Computed properties of Cu4Zn2ZrGeS8 (Amm2)

This crystal was built from Cu2ZnSnS4 (I-42m) by replacing Sn by Zr, then replacing 50% of the Zr by Ge in an ordered pattern.

How was it computed?
PBEsol: plane-wave DFT (GPAW), gave the structure
PET-MAD-S 1.6: machine-learned potential, relaxed for itself

Computing times, on virtual CPUs of a shared server
Method | k-points | One run
PBEsol (GPAW) | 5×5×4 | 5.1 min on 6 CPUs
PET-MAD-S 1.6 | n/a | under 1 s on 1 CPU
One run is the wall time to compute the 16-atom cell from scratch, at fixed geometry with those k-points, plus any analysis of its bands, orbitals and charges, which differs between methods.

The formation energy's elemental references include the S8 molecule.

Where are the atoms?
The crystal is orthorhombic (Amm2). Its primitive cell in POSCAR format:
Cu4Zn2ZrGeS8
1.0
-5.2807 0 3.7815
-5.2807 0 -3.7815
0 -7.5647 0
S Cu Zn Ge Zr
8 4 2 1 1
Direct
0.6192 0.1295 0
0.1236 0.6053 0.5
0.1295 0.6192 0
0.6053 0.1236 0.5
0.6288 0.6288 0.756
0.1322 0.1322 0.2428
0.1322 0.1322 0.7572
0.6288 0.6288 0.244
0.502 0.9986 0.7547
0.9986 0.502 0.2453
0.9986 0.502 0.7547
0.502 0.9986 0.2453
0.0013 0.0013 0
0.4998 0.4998 0.5
0.5007 0.5007 0
0.9975 0.9975 0.5

What does the calculation predict?
Property | PBEsol | PET-MAD-S 1.6
Band gap (eV) | 0.52 | n/a
Formation energy (eV/atom) | −0.648 | −0.782
Volume per atom (Å³) | 18.88 | 19.19
Bulk modulus (GPa) | n/a | 78
Harmonic-mean electron mass (m_e) | 0.172 | n/a
Harmonic-mean hole mass (m_e) | 0.43 | n/a

In PBEsol the gap is direct in this ordered cell; the valence edge is mainly Cu d and S p.

What is known of its stability?
At 0 K, PET-MAD-S 1.6 finds no imaginary vibration in a supercell of 64 atoms. Its PBEsol energy of mixing from Cu2ZnZrS4 and Cu2ZnGeS4 in the I-42m structure is +5 meV/atom.